Computed properties of Ta4NbTiC4 (C2/m)

Ta4NbTiC4 was modelled from Ta4NbVC4 (C2/m; itself made from Ta2VC2 by substitution) by replacing V by Ti.

How was it computed?
We optimised the atoms and lattice with plane-wave PBE in VASP, keeping the symmetry. For comparison we relaxed it with the machine-learned potential PET-OMat-S.

Computing times, on virtual CPUs of a shared server
Method | k-points | One run
PBE (VASP) | 10×6×10 | 2.9 min on 6 CPUs
PET-OMat-S | n/a | under 1 s on 1 CPU
One run is the wall time to compute the 10-atom cell from scratch, at fixed geometry with those k-points, plus any analysis of its bands, orbitals and charges, which differs between methods.

The density of states is a broadened average over interpolated bands, and can be 20% or more from the value at the Fermi level itself. The formation energy's elemental references include diamond-cubic C.

Where are the atoms?
The crystal is monoclinic (C2/m). Its primitive cell in extended XYZ format, in Å:
10
Lattice="0 3.141 0 -0.6687 0 5.3994 7.4895 -1.5705 0.0143" pbc="T T T"
C 1.189 1.57 1.079
C 5.974 1.57 1.668
C 0.847 0 3.746
C 5.632 0 4.334
Ti -0.334 1.57 2.7
Nb 0 0 0
Ta 4.9 0 0.609
Ta 2.243 0 2.114
Ta 4.578 1.57 3.3
Ta 1.921 1.57 4.805

What does the calculation predict?
Formation energy (eV/atom): PBE gives −0.730, PET-OMat-S gives −0.698
Volume per atom (Å³): PBE gives 12.70, PET-OMat-S gives 12.75
Bulk modulus (GPa): PET-OMat-S gives 245
Density of states at E_F (states/eV per atom): PBE gives 0.28

It has no band gap in PBE.

What is known of its stability?
At 0 K, PET-OMat-S finds no imaginary vibration in a supercell of 80 atoms.